Relaxed structures: Ga2Al3

In Ga2Al3, one Ga atom in 12 was replaced by Li, Zn or In. All runs used one cell of 30 atoms, in which the atoms and the lattice relaxed.

Ga2Al3 (C2/m), relaxed in PBE:
{"group": "C2/m", "cell": {"a": 9.374, "b": 2.961, "c": 7.18, "beta": 120.12}, "sites": [["Al", "2c", 0, 0, 0.5], ["Al", "4i", 0.1005, 0.5, 0.897], ["Ga", "4i", 0.1968, 0, 0.2922]]}

Li substituting for Ga in Ga2Al3 (C2/m), 1 in 12, relaxed in PBE:
30
Lattice="-1.2369 4.3624 -6.2347 -1.2369 -4.3624 -6.2347 -9.4065 0 0.0706" pbc="T T T"
Al -8.469 0 -11.769
Ga -11.049 0 -10.512
Al -8.88 -1.451 -9.29
Al -4.2 0 -9.329
Al -8.88 1.451 -9.29
Ga -2.073 -1.525 -8.059
Ga -2.073 1.525 -8.059
Ga -6.776 -2.9 -8.018
Ga -6.779 0 -8.019
Ga -6.776 2.9 -8.018
Al -4.652 -1.453 -6.851
Al -4.652 1.453 -6.851
Al -9.354 -2.931 -6.798
Al -9.362 0 -6.816
Al -9.354 2.931 -6.798
Al -2.522 -2.923 -5.609
Al -2.54 0 -5.626
Al -2.522 2.923 -5.609
Al -7.278 -1.456 -5.535
Al -7.278 1.456 -5.535
Ga -5.082 -2.913 -4.396
Ga -5.111 0 -4.4
Ga -5.082 2.913 -4.396
Ga -9.824 -1.432 -4.289
Ga -9.824 1.432 -4.289
Al -2.981 -1.447 -3.121
Al -2.981 1.447 -3.121
Al -7.66 0 -3.046
Li -0.828 0 -1.884
Al -3.363 0 -0.651

Zn substituting for Ga in Ga2Al3 (C2/m), 1 in 12, relaxed in PBE:
30
Lattice="-1.2055 4.3746 -6.2154 -1.2055 -4.3746 -6.2154 -9.4172 0 0.1221" pbc="T T T"
Al -8.427 0 -11.72
Ga -10.994 0 -10.472
Al -4.157 0 -9.293
Al -8.868 -1.457 -9.232
Al -8.868 1.457 -9.232
Ga -6.743 -2.916 -7.975
Ga -2.032 -1.484 -8.032
Ga -6.749 0 -7.968
Ga -2.032 1.484 -8.032
Ga -6.743 2.916 -7.975
Al -9.329 -2.93 -6.752
Al -4.608 -1.456 -6.812
Al -4.608 1.456 -6.812
Al -9.329 2.93 -6.752
Al -9.326 0 -6.746
Al -2.504 -2.924 -5.569
Al -2.515 0 -5.578
Al -2.504 2.924 -5.569
Al -7.235 -1.46 -5.496
Al -7.235 1.46 -5.496
Ga -5.079 -2.916 -4.344
Ga -9.806 -1.446 -4.256
Ga -5.083 0 -4.34
Ga -9.806 1.446 -4.256
Ga -5.079 2.916 -4.344
Al -2.939 -1.448 -3.076
Al -2.939 1.448 -3.076
Al -7.68 0 -3.007
Zn -0.825 0 -1.801
Al -3.379 0 -0.614

In substituting for Ga in Ga2Al3 (C2/m), 1 in 12, relaxed in PBE:
30
Lattice="-1.1898 4.463 -6.2318 -1.1898 -4.463 -6.2318 -9.4446 0 0.1521" pbc="T T T"
Al -8.442 0 -11.713
Ga -11.007 0 -10.5
Al -4.161 0 -9.291
Al -8.885 -1.491 -9.243
Al -8.885 1.491 -9.243
Ga -6.73 -2.971 -7.958
Ga -2.018 -1.438 -8.028
Ga -6.738 0 -7.974
Ga -2.018 1.438 -8.028
Ga -6.73 2.971 -7.958
Al -4.585 -1.485 -6.811
Al -9.295 0 -6.761
Al -4.585 1.485 -6.811
Al -9.27 -2.946 -6.746
Al -9.27 2.946 -6.746
Al -2.527 -2.962 -5.509
Al -7.192 -1.48 -5.504
Al -2.489 0 -5.537
Al -7.192 1.48 -5.504
Al -2.527 2.962 -5.509
Ga -5.048 0 -4.363
Ga -5.135 -2.985 -4.322
Ga -9.78 -1.512 -4.337
Ga -9.78 1.512 -4.337
Ga -5.135 2.985 -4.322
Al -3.036 -1.538 -3.081
Al -3.036 1.538 -3.081
Al -7.575 0 -3.046
In -0.827 0 -1.884
Al -3.465 0 -0.525
